Relaxed structures: Y2ScCu3

In Y2ScCu3, every Cu atom was replaced by Zn, Rh or Ag. Each began in the structure of Y2ScCu3, and the atoms and the lattice relaxed within its symmetry.

Y2ScCu3 (P4/mmm), relaxed in BEEF-vdW (VASP):
{"group": "P4/mmm", "cell": {"a": 3.422, "c": 10.253}, "sites": [["Cu", "1d", 0.5, 0.5, 0.5], ["Cu", "2h", 0.5, 0.5, 0.1459], ["Sc", "1a", 0, 0, 0], ["Y", "2g", 0, 0, 0.3266]]}

Y2ScCu3 (P4/mmm), relaxed in r2SCAN+SOC (our DFT code):
{"group": "P4/mmm", "cell": {"a": 3.388, "c": 10.158}, "sites": [["Cu", "1d", 0.5, 0.5, 0.5], ["Cu", "2h", 0.5, 0.5, 0.1433], ["Sc", "1a", 0, 0, 0], ["Y", "2g", 0, 0, 0.3266]]}

Y2ScCu3 (P4/mmm), relaxed in HSE06 (our DFT code):
{"group": "P4/mmm", "cell": {"a": 3.415, "c": 10.283}, "sites": [["Cu", "1d", 0.5, 0.5, 0.5], ["Cu", "2h", 0.5, 0.5, 0.1444], ["Sc", "1a", 0, 0, 0], ["Y", "2g", 0, 0, 0.3258]]}

Y2ScZn3 (P4/mmm), relaxed in PBEsol (our DFT code):
{"group": "P4/mmm", "cell": {"a": 3.445, "c": 10.368}, "sites": [["Sc", "1a", 0, 0, 0], ["Y", "2g", 0, 0, 0.3263], ["Zn", "1d", 0.5, 0.5, 0.5], ["Zn", "2h", 0.5, 0.5, 0.1455]]}

Y2ScZn3 (P4/mmm), relaxed in BEEF-vdW (VASP):
{"group": "P4/mmm", "cell": {"a": 3.51, "c": 10.561}, "sites": [["Sc", "1a", 0, 0, 0], ["Y", "2g", 0, 0, 0.3264], ["Zn", "1d", 0.5, 0.5, 0.5], ["Zn", "2h", 0.5, 0.5, 0.1472]]}

Y2ScZn3 (P4/mmm), relaxed in r2SCAN+SOC (our DFT code):
{"group": "P4/mmm", "cell": {"a": 3.485, "c": 10.478}, "sites": [["Sc", "1a", 0, 0, 0], ["Y", "2g", 0, 0, 0.3262], ["Zn", "1d", 0.5, 0.5, 0.5], ["Zn", "2h", 0.5, 0.5, 0.1449]]}

Y2ScZn3 (P4/mmm), relaxed in HSE06 (our DFT code):
{"group": "P4/mmm", "cell": {"a": 3.5, "c": 10.607}, "sites": [["Sc", "1a", 0, 0, 0], ["Y", "2g", 0, 0, 0.3255], ["Zn", "1d", 0.5, 0.5, 0.5], ["Zn", "2h", 0.5, 0.5, 0.146]]}

Y2ScRh3 (P4/mmm), relaxed in PBEsol (our DFT code):
{"group": "P4/mmm", "cell": {"a": 3.281, "c": 10.187}, "sites": [["Rh", "1d", 0.5, 0.5, 0.5], ["Rh", "2h", 0.5, 0.5, 0.1512], ["Sc", "1a", 0, 0, 0], ["Y", "2g", 0, 0, 0.3278]]}

Y2ScRh3 (P4/mmm), relaxed in BEEF-vdW (VASP):
{"group": "P4/mmm", "cell": {"a": 3.35, "c": 10.313}, "sites": [["Rh", "1d", 0.5, 0.5, 0.5], ["Rh", "2h", 0.5, 0.5, 0.1516], ["Sc", "1a", 0, 0, 0], ["Y", "2g", 0, 0, 0.3277]]}

Y2ScRh3 (P4/mmm), relaxed in r2SCAN+SOC (our DFT code):
{"group": "P4/mmm", "cell": {"a": 3.312, "c": 10.268}, "sites": [["Rh", "1d", 0.5, 0.5, 0.5], ["Rh", "2h", 0.5, 0.5, 0.1509], ["Sc", "1a", 0, 0, 0], ["Y", "2g", 0, 0, 0.3277]]}

Y2ScRh3 (P4/mmm), relaxed in HSE06 (our DFT code):
{"group": "P4/mmm", "cell": {"a": 3.332, "c": 10.103}, "sites": [["Rh", "1d", 0.5, 0.5, 0.5], ["Rh", "2h", 0.5, 0.5, 0.1525], ["Sc", "1a", 0, 0, 0], ["Y", "2g", 0, 0, 0.3279]]}

Y2ScAg3 (P4/mmm), relaxed in PBEsol (our DFT code):
{"group": "P4/mmm", "cell": {"a": 3.513, "c": 10.567}, "sites": [["Ag", "1d", 0.5, 0.5, 0.5], ["Ag", "2h", 0.5, 0.5, 0.1479], ["Sc", "1a", 0, 0, 0], ["Y", "2g", 0, 0, 0.3268]]}

Y2ScAg3 (P4/mmm), relaxed in BEEF-vdW (VASP):
{"group": "P4/mmm", "cell": {"a": 3.594, "c": 10.789}, "sites": [["Ag", "1d", 0.5, 0.5, 0.5], ["Ag", "2h", 0.5, 0.5, 0.15], ["Sc", "1a", 0, 0, 0], ["Y", "2g", 0, 0, 0.327]]}

Y2ScAg3 (P4/mmm), relaxed in r2SCAN+SOC (our DFT code):
{"group": "P4/mmm", "cell": {"a": 3.553, "c": 10.669}, "sites": [["Ag", "1d", 0.5, 0.5, 0.5], ["Ag", "2h", 0.5, 0.5, 0.1477], ["Sc", "1a", 0, 0, 0], ["Y", "2g", 0, 0, 0.3269]]}

Y2ScAg3 (P4/mmm), relaxed in HSE06 (our DFT code):
{"group": "P4/mmm", "cell": {"a": 3.567, "c": 10.794}, "sites": [["Ag", "1d", 0.5, 0.5, 0.5], ["Ag", "2h", 0.5, 0.5, 0.148], ["Sc", "1a", 0, 0, 0], ["Y", "2g", 0, 0, 0.3261]]}

Y2ScAg3 (P4/mmm), held on the lattice of Y2ScCu3, relaxed in r2SCAN (our DFT code):
{"group": "P4/mmm", "cell": {"a": 3.388, "c": 10.158}, "sites": [["Ag", "1d", 0.5, 0.5, 0.5], ["Ag", "2h", 0.5, 0.5, 0.1487], ["Sc", "1a", 0, 0, 0], ["Y", "2g", 0, 0, 0.3269]]}

Y2ScAg3 (P4/mmm), held on the lattice of Y2ScCu3, relaxed in PBEsol (our DFT code):
{"group": "P4/mmm", "cell": {"a": 3.354, "c": 10.055}, "sites": [["Ag", "1d", 0.5, 0.5, 0.5], ["Ag", "2h", 0.5, 0.5, 0.1489], ["Sc", "1a", 0, 0, 0], ["Y", "2g", 0, 0, 0.327]]}

Y2ScAg3 (P4/mmm), held on the lattice of Y2ScCu3, relaxed in BEEF-vdW (VASP):
{"group": "P4/mmm", "cell": {"a": 3.422, "c": 10.254}, "sites": [["Ag", "1d", 0.5, 0.5, 0.5], ["Ag", "2h", 0.5, 0.5, 0.15], ["Sc", "1a", 0, 0, 0], ["Y", "2g", 0, 0, 0.327]]}

Y2ScAg3 (P4/mmm), held on the lattice of Y2ScCu3, relaxed in r2SCAN+SOC (our DFT code):
{"group": "P4/mmm", "cell": {"a": 3.388, "c": 10.158}, "sites": [["Ag", "1d", 0.5, 0.5, 0.5], ["Ag", "2h", 0.5, 0.5, 0.1487], ["Sc", "1a", 0, 0, 0], ["Y", "2g", 0, 0, 0.327]]}

Y2ScAg3 (P4/mmm), held on the lattice of Y2ScCu3, relaxed in HSE06 (our DFT code):
{"group": "P4/mmm", "cell": {"a": 3.415, "c": 10.28}, "sites": [["Ag", "1d", 0.5, 0.5, 0.5], ["Ag", "2h", 0.5, 0.5, 0.1489], ["Sc", "1a", 0, 0, 0], ["Y", "2g", 0, 0, 0.3263]]}
